Relaxed structures: V2Ir3Al

In V2Ir3Al, a fraction x of the Al atoms was replaced by In. Every composition used one cell of 12 atoms with 2 of these sites, and the atoms and the lattice relaxed.

V2Ir3Al (P4/mmm), relaxed in AM05 (VASP):
{"group": "P4/mmm", "cell": {"a": 2.781, "c": 10.401}, "sites": [["Al", "1b", 0, 0, 0.5], ["Ir", "1c", 0.5, 0.5, 0], ["Ir", "2h", 0.5, 0.5, 0.3373], ["V", "2g", 0, 0, 0.1715]]}

V2Ir3Al (P4/mmm), relaxed in mBEEF (VASP):
{"group": "P4/mmm", "cell": {"a": 2.774, "c": 10.333}, "sites": [["Al", "1b", 0, 0, 0.5], ["Ir", "1c", 0.5, 0.5, 0], ["Ir", "2h", 0.5, 0.5, 0.3394], ["V", "2g", 0, 0, 0.1721]]}

V2Ir3Al (P4/mmm), relaxed in HISS (our DFT code):
{"group": "P4/mmm", "cell": {"a": 2.782, "c": 10.281}, "sites": [["Al", "1b", 0, 0, 0.5], ["Ir", "1c", 0.5, 0.5, 0], ["Ir", "2h", 0.5, 0.5, 0.3414], ["V", "2g", 0, 0, 0.1731]]}

V4Ir6AlIn (I4/mmm), unstable to distortion according to a learned potential, relaxed in PBEsol (our DFT code):
{"group": "I4/mmm", "cell": {"a": 3.949, "c": 21.545}, "sites": [["Al", "2b", 0, 0, 0.5], ["In", "2a", 0, 0, 0], ["Ir", "4d", 0, 0.5, 0.25], ["Ir", "8g", 0, 0.5, 0.0894], ["V", "4e", 0, 0, 0.1673], ["V", "4e", 0, 0, 0.3323]]}

V4Ir6AlIn (I4/mmm), unstable to distortion according to a learned potential, relaxed in AM05 (VASP):
{"group": "I4/mmm", "cell": {"a": 3.945, "c": 21.508}, "sites": [["Al", "2b", 0, 0, 0.5], ["In", "2a", 0, 0, 0], ["Ir", "4d", 0, 0.5, 0.25], ["Ir", "8g", 0, 0.5, 0.0892], ["V", "4e", 0, 0, 0.1674], ["V", "4e", 0, 0, 0.3323]]}

V4Ir6AlIn (I4/mmm), unstable to distortion according to a learned potential, relaxed in mBEEF (VASP):
{"group": "I4/mmm", "cell": {"a": 3.931, "c": 21.452}, "sites": [["Al", "2b", 0, 0, 0.5], ["In", "2a", 0, 0, 0], ["Ir", "4d", 0, 0.5, 0.25], ["Ir", "8g", 0, 0.5, 0.0882], ["V", "4e", 0, 0, 0.1666], ["V", "4e", 0, 0, 0.3333]]}

V4Ir6AlIn (I4/mmm), unstable to distortion according to a learned potential, relaxed in HSE06 (our DFT code):
{"group": "I4/mmm", "cell": {"a": 3.955, "c": 21.479}, "sites": [["Al", "2b", 0, 0, 0.5], ["In", "2a", 0, 0, 0], ["Ir", "4d", 0, 0.5, 0.25], ["Ir", "8g", 0, 0.5, 0.0891], ["V", "4e", 0, 0, 0.1671], ["V", "4e", 0, 0, 0.3323]]}

V4Ir6AlIn (I4/mmm), unstable to distortion according to a learned potential, relaxed in HISS (our DFT code):
{"group": "I4/mmm", "cell": {"a": 3.953, "c": 21.311}, "sites": [["Al", "2b", 0, 0, 0.5], ["In", "2a", 0, 0, 0], ["Ir", "4d", 0, 0.5, 0.25], ["Ir", "8g", 0, 0.5, 0.0892], ["V", "4e", 0, 0, 0.1671], ["V", "4e", 0, 0, 0.3319]]}

V2Ir3In (P4/mmm), relaxed in PBEsol (our DFT code):
{"group": "P4/mmm", "cell": {"a": 2.814, "c": 10.973}, "sites": [["In", "1b", 0, 0, 0.5], ["Ir", "1c", 0.5, 0.5, 0], ["Ir", "2h", 0.5, 0.5, 0.3101], ["V", "2g", 0, 0, 0.1608]]}

V2Ir3In (P4/mmm), relaxed in mBEEF (VASP):
{"group": "P4/mmm", "cell": {"a": 2.806, "c": 10.908}, "sites": [["In", "1b", 0, 0, 0.5], ["Ir", "1c", 0.5, 0.5, 0], ["Ir", "2h", 0.5, 0.5, 0.3103], ["V", "2g", 0, 0, 0.1602]]}

V2Ir3In (P4/mmm), relaxed in HSE06 (our DFT code):
{"group": "P4/mmm", "cell": {"a": 2.822, "c": 10.941}, "sites": [["In", "1b", 0, 0, 0.5], ["Ir", "1c", 0.5, 0.5, 0], ["Ir", "2h", 0.5, 0.5, 0.3091], ["V", "2g", 0, 0, 0.161]]}

V2Ir3In (P4/mmm), relaxed in HISS (our DFT code) (doubtful: the cells may be in different spin or electronic states, so their differences needn't come from the stated change):
{"group": "P4/mmm", "cell": {"a": 2.851, "c": 10.748}, "sites": [["In", "1b", 0, 0, 0.5], ["Ir", "1c", 0.5, 0.5, 0], ["Ir", "2h", 0.5, 0.5, 0.3047], ["V", "2g", 0, 0, 0.1618]]}
